Tetragonal ZrTi2HfN4 from first principles

ZrTi2HfN4 was built from ZrTi2NbN4 (P4mm; itself made from TiN by substitution) by replacing Nb by Hf.

The DFT code relaxed the cell in PBEsol, with the DFT code's soft PAW datasets, plane waves to 420 eV, Gaussian smearing of 0.1 eV. A copy was also relaxed with the machine-learned potential MACE-MPA-0 and r2SCAN.

Computing times, on virtual CPUs of a shared Intel Xeon (Granite Rapids) server
Method | k-points | One run
PBEsol | 11×11×4 | 55 s on 1 CPU
r2SCAN | 11×11×4 | 37 s on 1 CPU
MACE-MPA-0 | n/a | under 1 s on 1 CPU
One run is the wall time to compute the 8-atom cell from scratch, at fixed geometry with those k-points, plus any analysis of its bands, orbitals and charges, which differs between methods.

The resistivity is only the part that phonons cause in a perfect, ordered crystal, by the Boltzmann equation with harmonic phonons and no thermal expansion. In tests, half of 39 compounds measured 1.2 to 2 times PBEsol's, in part from their defects. A third measured more, carbides often several times as much, and a few somewhat less. Spin-orbit coupling is left out, and can matter with Hf: in tests with Ta, W, Re, Ir and Pt, leaving it out put the resistivity 4 to 36% low. The mean over directions is the inverse of the mean conductivity, and is near a polycrystal's value.

data_ZrTi2HfN4
_symmetry_space_group_name_H-M 'P4mm'
_symmetry_Int_Tables_number 99
_cell_length_a 3.114
_cell_length_b 3.114
_cell_length_c 8.738
_cell_angle_alpha 90
_cell_angle_beta 90
_cell_angle_gamma 90
loop_
_atom_site_label
_atom_site_fract_x
_atom_site_fract_y
_atom_site_fract_z
N1 0 0 0.243
N2 0.5 0.5 0.504
N3 0 0 0.7584
N4 0.5 0.5 0.9942
Ti1 0 0 0.9893
Ti2 0.5 0.5 0.7603
Zr1 0 0 0.5108
Hf1 0.5 0.5 0.24

At 0 K, PBEsol finds no imaginary vibration in a supercell of 144 atoms.

Method | Formation energy (eV/atom) | Volume per atom (Å³) | Resistivity from phonons at 300 K (mean over directions), in μΩ cm | Bulk modulus (GPa)
PBEsol | −1.866 | 10.59 | 26.0 | 272
MACE-MPA-0 | −1.742 | 10.93 | n/a | 260
r2SCAN | −1.889 | 10.82 | n/a | 264

It has no band gap in PBEsol.